Relaxed structures: CdSn6ZnO8

One point defect at a time was put into CdSn6ZnO8: O vacancy (site 6 of 8); Sn vacancy (site 2 of 6); Sn vacancy (site 6 of 6). The perfect cell has 32 atoms. Its lattice was held, and the atoms relaxed.

CdSn6ZnO8 (Pm), relaxed in r2SCAN+D3(BJ):
{"group": "Pm", "cell": {"a": 4.684, "b": 3.34, "c": 16.203, "beta": 90.85}, "sites": [["Cd", "1a", 0.9518, 0, 0.4159], ["O", "1a", 0.1892, 0, 0.7755], ["O", "1a", 0.6244, 0, 0.5504], ["O", "1a", 0.7138, 0, 0.0224], ["O", "1a", 0.7474, 0, 0.2779], ["O", "1b", 0.6407, 0.5, 0.4094], ["O", "1b", 0.6557, 0.5, 0.1515], ["O", "1b", 0.6921, 0.5, 0.8792], ["O", "1b", 0.7178, 0.5, 0.6949], ["Sn", "1a", 0.9379, 0, 0.1542], ["Sn", "1a", 0.9474, 0, 0.6562], ["Sn", "1a", 0.966, 0, 0.9028], ["Sn", "1b", 0.3853, 0.5, 0.5137], ["Sn", "1b", 0.4338, 0.5, 0.0294], ["Sn", "1b", 0.4685, 0.5, 0.2857], ["Zn", "1b", 0.4283, 0.5, 0.7809]]}

CdSn6ZnO8 (Pm), relaxed in rVV10:
{"group": "Pm", "cell": {"a": 4.81, "b": 3.432, "c": 16.681, "beta": 92.03}, "sites": [["Cd", "1a", 0.9235, 0, 0.419], ["O", "1a", 0.1938, 0, 0.7754], ["O", "1a", 0.6097, 0, 0.5491], ["O", "1a", 0.7339, 0, 0.023], ["O", "1a", 0.7633, 0, 0.2802], ["O", "1b", 0.6232, 0.5, 0.4092], ["O", "1b", 0.6704, 0.5, 0.1512], ["O", "1b", 0.6832, 0.5, 0.8812], ["O", "1b", 0.7084, 0.5, 0.6964], ["Sn", "1a", 0.9362, 0, 0.6592], ["Sn", "1a", 0.9519, 0, 0.1551], ["Sn", "1a", 0.9642, 0, 0.9016], ["Sn", "1b", 0.3747, 0.5, 0.5117], ["Sn", "1b", 0.4573, 0.5, 0.026], ["Sn", "1b", 0.4791, 0.5, 0.2804], ["Zn", "1b", 0.4272, 0.5, 0.7811]]}

A neutral O vacancy (site 6 of 8) in CdSn6ZnO8 (Pm), 32-atom cell, relaxed in r2SCAN+D3(BJ):
31
Lattice="-4.6236 -3.3399 -0.7526 4.6236 -3.3399 0.7526 -2.3652 0 16.0297" pbc="T T T"
Sn -0.35 -3.338 1.559
O -1.755 -1.67 1.64
O -1.636 -5.01 1.804
Sn 4.273 -3.342 2.312
O -4.209 -3.336 3.081
O 0.415 -3.344 3.834
Zn 1.518 -5.01 3.885
Zn 1.523 -1.67 3.902
O -1.885 -1.67 4.681
O -2.016 -5.01 4.8
Sn -0.97 -3.342 5.529
Sn 3.654 -3.338 6.281
O -2.663 -3.217 6.985
O 1.961 -3.463 7.738
Sn 0.505 -5.01 7.754
Sn 0.806 -1.67 7.899
O -2.979 -5.01 9.113
Cd -1.773 -3.089 9.264
Cd 2.851 -3.591 10.016
O -3.023 -3.276 11.316
Sn 0.429 -1.67 11.616
Sn 0.21 -5.01 12.062
O 1.6 -3.404 12.069
O -3.606 -5.01 13.321
O -3.705 -1.67 13.351
Sn -2.33 -3.328 13.452
Sn 2.294 -3.352 14.205
O -3.591 -3.358 15.469
Sn -0.267 -1.67 15.815
Sn -0.268 -5.01 16.108
O 1.033 -3.322 16.221

A neutral O vacancy (site 6 of 8) in CdSn6ZnO8 (Pm), 32-atom cell, relaxed in rVV10:
31
Lattice="-4.7392 -3.4324 -0.8219 4.7392 -3.4324 0.8219 -2.2649 0 16.5263" pbc="T T T"
Sn -0.354 -3.431 1.61
O -1.785 -1.716 1.672
O -1.687 -5.149 1.796
Sn 4.386 -3.434 2.432
O -4.267 -3.439 3.049
O 0.472 -3.426 3.871
Zn 1.576 -5.149 3.99
Zn 1.603 -1.716 4.023
O -2.024 -1.716 4.82
O -2.066 -5.149 4.903
Sn -0.968 -3.428 5.612
Sn 3.772 -3.437 6.434
O -2.628 -3.31 7.226
Sn 0.667 -5.149 7.923
O 2.111 -3.554 8.048
Sn 0.954 -1.716 8.232
O -2.905 -5.149 9.425
Cd -1.813 -3.125 9.556
Cd 2.926 -3.74 10.378
O -2.956 -3.376 11.699
Sn 0.587 -1.716 12.066
Sn 0.385 -5.149 12.497
O 1.783 -3.489 12.521
O -3.567 -5.149 13.739
O -3.68 -1.716 13.763
Sn -2.27 -3.421 13.89
Sn 2.47 -3.444 14.712
O -3.496 -3.441 15.921
Sn -0.075 -1.716 16.397
Sn -0.086 -5.149 16.657
O 1.244 -3.424 16.742

A neutral Sn vacancy (site 2 of 6) in CdSn6ZnO8 (Pm), 32-atom cell, relaxed in r2SCAN+D3(BJ):
31
Lattice="-4.6236 -3.3399 -0.7526 4.6236 -3.3399 0.7526 -2.3652 0 16.0297" pbc="T T T"
Sn -4.763 -3.349 0.632
Sn -0.14 -3.33 1.384
O -1.415 -5.01 1.751
O -1.236 -1.67 1.874
O -3.998 -3.303 2.671
O 0.626 -3.377 3.424
Zn 1.739 -5.01 3.732
Zn 1.614 -1.67 3.775
O -1.932 -1.67 4.717
O -2.127 -5.01 4.775
Sn -0.899 -3.362 5.417
Sn 3.725 -3.318 6.17
O -2.419 -3.327 7.086
Sn 0.901 -1.67 7.694
O 2.205 -3.353 7.839
Sn 0.961 -5.01 8.137
O -3.497 -5.01 9.037
O -2.92 -1.67 9.34
Cd -1.837 -3.553 9.583
Cd 2.787 -3.127 10.335
O -3.404 -3.503 11.327
Sn -0.076 -1.67 11.594
Sn 0.227 -5.01 11.805
O 1.219 -3.176 12.08
O -3.913 -1.67 13.123
O -4.191 -5.01 13.521
Sn -2.738 -3.372 13.523
Sn 1.886 -3.307 14.276
O -3.487 -3.462 15.563
O 1.137 -3.218 16.315
Sn -0.182 -1.67 16.306

A neutral Sn vacancy (site 2 of 6) in CdSn6ZnO8 (Pm), 32-atom cell, relaxed in rVV10:
31
Lattice="-4.7392 -3.4324 -0.8219 4.7392 -3.4324 0.8219 -2.2649 0 16.5263" pbc="T T T"
Sn -4.853 -3.453 0.634
Sn -0.113 -3.412 1.456
O -1.392 -5.149 1.815
O -1.237 -1.716 1.954
O -4.026 -3.404 2.725
O 0.713 -3.461 3.547
Zn 1.816 -5.149 3.882
Zn 1.725 -1.716 3.916
O -2.135 -5.149 4.883
O -2.007 -1.716 4.867
Sn -0.894 -3.447 5.534
Sn 3.845 -3.417 6.356
O -2.381 -3.455 7.329
Sn 0.987 -1.716 7.93
O 2.358 -3.41 8.151
Sn 1.107 -5.149 8.41
O -3.673 -5.149 9.264
O -2.87 -1.716 9.6
Cd -1.894 -3.694 9.804
Cd 2.846 -3.17 10.626
O -3.37 -3.611 11.635
Sn -0.01 -1.716 12.017
Sn 0.352 -5.149 12.208
O 1.369 -3.253 12.457
O -3.868 -1.716 13.511
Sn -2.666 -3.462 13.912
O -4.157 -5.149 13.961
Sn 2.073 -3.402 14.734
O -3.343 -3.564 16.063
O 1.396 -3.301 16.885
Sn 0.057 -1.716 16.874

A neutral Sn vacancy (site 6 of 6) in CdSn6ZnO8 (Pm), 32-atom cell, relaxed in r2SCAN+D3(BJ):
31
Lattice="-4.6236 -3.3399 -0.7526 4.6236 -3.3399 0.7526 -2.3652 0 16.0297" pbc="T T T"
Sn -0.375 -3.347 1.523
O -1.603 -1.67 1.871
O -1.578 -5.01 1.995
Sn 4.249 -3.333 2.275
O -4.234 -3.315 3.088
O 0.389 -3.365 3.84
Zn 1.535 -5.01 3.898
Zn 1.459 -1.67 3.86
O -1.876 -1.67 4.721
O -2.225 -5.01 4.915
Sn -0.997 -3.355 5.507
Sn 3.626 -3.325 6.259
O -2.72 -3.227 6.925
Sn 0.781 -1.67 7.425
O 1.904 -3.453 7.678
Sn 0.562 -5.01 8.053
O -3.246 -1.67 9.173
Cd -2.156 -3.602 9.295
O 0.751 -1.67 9.435
Cd 2.468 -3.078 10.048
O -2.638 -3.164 11.359
Sn 0.583 -5.01 11.945
O 1.986 -3.516 12.112
Sn -2.075 -3.372 13.311
O -3.353 -5.01 13.482
O -3.405 -1.67 13.477
Sn 2.548 -3.308 14.063
O -3.758 -3.351 15.656
Sn -0.219 -1.67 15.704
Sn -0.227 -5.01 15.824
O 0.866 -3.329 16.409

A neutral Sn vacancy (site 6 of 6) in CdSn6ZnO8 (Pm), 32-atom cell, relaxed in rVV10:
31
Lattice="-4.7392 -3.4324 -0.8219 4.7392 -3.4324 0.8219 -2.2649 0 16.5263" pbc="T T T"
Sn -0.363 -3.443 1.594
O -1.618 -1.716 1.897
O -1.594 -5.149 2.032
Sn 4.376 -3.422 2.416
O -4.29 -3.417 3.051
O 0.45 -3.448 3.873
Zn 1.592 -5.149 4.004
Zn 1.543 -1.716 4.008
O -1.982 -1.716 4.827
O -2.284 -5.149 5.023
Sn -1.034 -3.437 5.607
Sn 3.705 -3.428 6.429
O -2.73 -3.33 7.163
Sn 0.819 -1.716 7.742
O 2.009 -3.535 7.985
Sn 0.662 -5.149 8.334
O -3.334 -1.716 9.462
Cd -2.22 -3.677 9.576
O 0.891 -1.716 9.814
Cd 2.519 -3.188 10.398
Sn -4.003 -1.716 11.576
O -2.545 -3.238 11.695
O 2.194 -3.627 12.517
Sn -1.952 -3.46 13.692
O -3.252 -5.149 13.887
O -3.317 -1.716 13.897
Sn 2.788 -3.405 14.514
O -3.625 -3.447 16.148
Sn 0.021 -1.716 16.252
Sn 0.011 -5.149 16.389
O 1.114 -3.417 16.97
